Crystal record: Fe8Hg (I4/mmm)

Fe8Hg was built from Fe8Zn (I4/mmm) by replacing Zn by Hg.

Method
VASP relaxed the cell in r2SCAN, with PBE PAW potentials (Fe, Hg), a 450 eV cutoff, Gaussian smearing of 0.1 eV. That geometry also served for vdW-DF2 (VASP). A copy was also relaxed with PBEsol (GPAW) and the machine-learned potential PET-OMat-S.

Computing times, on virtual CPUs of a shared Intel Xeon server
Method | k-points | One run
r2SCAN (VASP) | 12×12×12 | not given
r2SCAN (GPAW) | 12×12×12 | 26 min on 8 CPUs
PBEsol (GPAW) | 12×12×12 | 11 min on 8 CPUs
vdW-DF2 (VASP) | 12×12×12 | not given
PET-OMat-S | n/a | under 1 s on 1 CPU
PBEsol+DMFT (w2dynamics) | 12×12×12 | not given
One run is the wall time to compute the 9-atom cell from scratch, at fixed geometry with those k-points, plus any analysis of its bands, orbitals and charges, which differs between methods. DMFT's k-points and times are for primitive cells, which can have fewer atoms, and one run covers its bands and all the iterations of its loop.

r2SCAN tends to overstate a metal's moments. vdW-DF2 is the second nonlocal van der Waals functional, made for molecules. The density of states is a broadened average over interpolated bands, and can be 20% or more from the value at the Fermi level itself. The spins were started parallel, and another order may lie lower.

Properties
Property | r2SCAN | PBEsol | PET-OMat-S | vdW-DF2
Formation energy (eV/atom) | 0.129 | 0.162 | 0.171 | n/a
Spin moment per atom (μB) | 2.43 | 2.15 | n/a | 2.13
Volume per atom (Å³) | 12.82 | 12.27 | 12.71 | n/a
Bulk modulus (GPa) | n/a | n/a | 133 | n/a
Density of states at E_F (states/eV per atom) | 0.71 | 0.81 | n/a | 0.87

It has no band gap in r2SCAN, and the states at the Fermi level are mainly Fe d. Dynamical mean-field theory (PBEsol+DMFT in w2dynamics; U = 6.6 eV and J = 0.82 eV on Fe d) describes the paramagnet at 600 K. Such results depend on U and J. The paramagnet is a bad metal, in which d electrons of Fe scatter too strongly to form quasiparticles, so it has no mass enhancement. It has unscreened d moments of up to 2.2 μB.

Stability
At 0 K, PET-OMat-S finds no imaginary vibration in a supercell of 18 atoms. In r2SCAN it is unstable against its elements.

Structure
Tetragonal, I4/mmm (No. 139), with a = 8.712 Å, c = 3.040 Å
Fe 8h (0.322, 0.322, 0), 8i (0, 0.338, 0)
Hg 2a (0, 0, 0)